Crystal record: Ca2YGa3 (P4/mmm)

This crystal was derived from Ca2YZn3 (P4/mmm) by replacing Zn by Ga.

Structure relaxed by r2SCAN in our DFT code. Relaxed separately: PBEsol (our DFT code).

Computing times, on virtual CPUs of a shared AMD EPYC server
Method | k-points | One run
r2SCAN (our DFT code) | 11×11×4 | 56 s on 1 CPU
PBEsol (our DFT code) | 11×11×4 | 41 s on 1 CPU
revTPSS (VASP) | 11×11×4 | not given
HSE06 (our DFT code) | 9×9×3 | 47 s on 4 CPUs
HISS (our DFT code) | 9×9×3 | 50 s on 4 CPUs
One run is the wall time to compute the 6-atom cell from scratch, at fixed geometry with those k-points, plus any analysis of its bands, orbitals and charges, which differs between methods.

The plasma energy is the unscreened one, from the bands' slopes on the Fermi surface, which was sampled on a fine grid of its own, and not on the k-mesh. It is not the plasmon's energy, which is shifted by transitions between bands. Among metals that have been measured, Drude fits to optical data mostly come within 10% of such values for simple and noble metals. They are up to about 40% lower for transition metals and their compounds, and lower still for strongly correlated ones. The mean over directions is a root mean square. The product ρλ of resistivity and mean free path follows from the Fermi surface alone, which was sampled on a fine grid of its own, and not on the k-mesh. It assumes one mean free path λ for all electrons, and gives neither ρ nor λ by itself. The smaller it is, the less resistivity a thin film's or wire's surfaces add. As a guide to real films it is rough: among metals that have been measured, fits to resistivity against thickness match it for some, and are larger for most, at times tenfold. The mean over directions is a harmonic one, and can be far from the value in any one direction: here the values in the basal plane and along c differ by a factor of up to 1.6.

The crystal is tetragonal (P4/mmm). Its primitive cell in POSCAR format:
Ca2YGa3
1.0
3.6184 0 0
0 3.6184 0
0 0 10.8829
Ca Ga Y
2 3 1
Direct
0 0 0.3307
0 0 0.6693
0.5 0.5 0.5
0.5 0.5 0.1567
0.5 0.5 0.8433
0 0 0

At 0 K, PBEsol finds an imaginary vibration in a supercell of 192 atoms, which may only come from too few k-points, though PBEsol in the program VASP finds no imaginary vibration at the zone centre.

Formation energy (eV/atom): r2SCAN gives −0.550, PBEsol gives −0.520
Volume per atom (Å³): r2SCAN gives 23.75, PBEsol gives 22.97
Drude plasma energy (mean over directions), in eV: r2SCAN gives 4.85, PBEsol gives 4.65
Resistivity times mean free path, ρλ (mean over directions), in 10⁻¹⁶ Ω m²: r2SCAN gives 16.4, PBEsol gives 16.7

It has no band gap in r2SCAN, and the states at the Fermi level are mainly Ga p and Y d. It has none in HSE06 or HISS either. MS-B86bl in the program VASP has no result, as its relaxation didn't settle in 14 steps.